Relaxed structures: K2PdAgF6

In K2PdAgF6, every K atom was replaced by Na, Rb or Cs. Each began in the structure of K2PdAgF6, and the atoms and the lattice relaxed within its symmetry.

K2PdAgF6 (Fm-3m), unstable to distortion according to a learned potential, relaxed in PBEsol:
{"group": "Fm-3m", "cell": {"a": 8.575}, "sites": [["Ag", "4b", 0, 0, 0.5], ["F", "24e", 0, 0, 0.2392], ["K", "8c", 0.25, 0.25, 0.25], ["Pd", "4a", 0, 0, 0]]}

Na2PdAgF6 (Fm-3m), unstable to distortion according to a learned potential, relaxed in PBEsol:
{"group": "Fm-3m", "cell": {"a": 8.501}, "sites": [["Ag", "4b", 0, 0, 0.5], ["F", "24e", 0, 0, 0.2402], ["Na", "8c", 0.25, 0.25, 0.25], ["Pd", "4a", 0, 0, 0]]}

Rb2PdAgF6 (Fm-3m), relaxed in PBEsol:
{"group": "Fm-3m", "cell": {"a": 8.641}, "sites": [["Ag", "4b", 0, 0, 0.5], ["F", "24e", 0, 0, 0.2381], ["Pd", "4a", 0, 0, 0], ["Rb", "8c", 0.25, 0.25, 0.25]]}

Rb2PdAgF6 (Fm-3m), held on the lattice of K2PdAgF6, relaxed in PBEsol:
{"group": "Fm-3m", "cell": {"a": 8.575}, "sites": [["Ag", "4b", 0, 0, 0.5], ["F", "24e", 0, 0, 0.2391], ["Pd", "4a", 0, 0, 0], ["Rb", "8c", 0.25, 0.25, 0.25]]}
